Relaxed structures: Ge2Sn4Se5Te

In Ge2Sn4Se5Te, every Ge atom was replaced by Zn or Hg. Each began in the structure of Ge2Sn4Se5Te, and the atoms and the lattice relaxed within its symmetry.

Ge2Sn4Se5Te (P3m1), relaxed in PBEsol (GPAW):
{"group": "P3m1", "cell": {"a": 4.143, "c": 20.483}, "sites": [["Ge", "1b", "1/3", "2/3", 0.0058], ["Ge", "1b", "1/3", "2/3", 0.4952], ["Se", "1a", 0, 0, 0.4274], ["Se", "1b", "1/3", "2/3", 0.2562], ["Se", "1b", "1/3", "2/3", 0.7463], ["Se", "1c", "2/3", "1/3", 0.0855], ["Se", "1c", "2/3", "1/3", 0.5754], ["Sn", "1a", 0, 0, 0.1646], ["Sn", "1a", 0, 0, 0.6545], ["Sn", "1c", "2/3", "1/3", 0.336], ["Sn", "1c", "2/3", "1/3", 0.8254], ["Te", "1a", 0, 0, 0.9276]]}

Ge2Sn4Se5Te (P3m1), relaxed in OFR2 (VASP):
{"group": "P3m1", "cell": {"a": 4.146, "c": 20.811}, "sites": [["Ge", "1b", "1/3", "2/3", 0.0026], ["Ge", "1b", "1/3", "2/3", 0.4931], ["Se", "1a", 0, 0, 0.4294], ["Se", "1b", "1/3", "2/3", 0.2587], ["Se", "1b", "1/3", "2/3", 0.7489], ["Se", "1c", "2/3", "1/3", 0.088], ["Se", "1c", "2/3", "1/3", 0.5785], ["Sn", "1a", 0, 0, 0.1624], ["Sn", "1a", 0, 0, 0.6527], ["Sn", "1c", "2/3", "1/3", 0.3338], ["Sn", "1c", "2/3", "1/3", 0.8234], ["Te", "1a", 0, 0, 0.9285]]}

Hg2Sn4Se5Te (P3m1), unstable to distortion according to a learned potential, relaxed in OFR2 (VASP):
{"group": "P3m1", "cell": {"a": 4.226, "c": 20.098}, "sites": [["Hg", "1b", "1/3", "2/3", 0.0081], ["Hg", "1b", "1/3", "2/3", 0.4985], ["Se", "1a", 0, 0, 0.4196], ["Se", "1b", "1/3", "2/3", 0.2544], ["Se", "1b", "1/3", "2/3", 0.7419], ["Se", "1c", "2/3", "1/3", 0.0887], ["Se", "1c", "2/3", "1/3", 0.5774], ["Sn", "1a", 0, 0, 0.1693], ["Sn", "1a", 0, 0, 0.6585], ["Sn", "1c", "2/3", "1/3", 0.3384], ["Sn", "1c", "2/3", "1/3", 0.8266], ["Te", "1a", 0, 0, 0.9187]]}
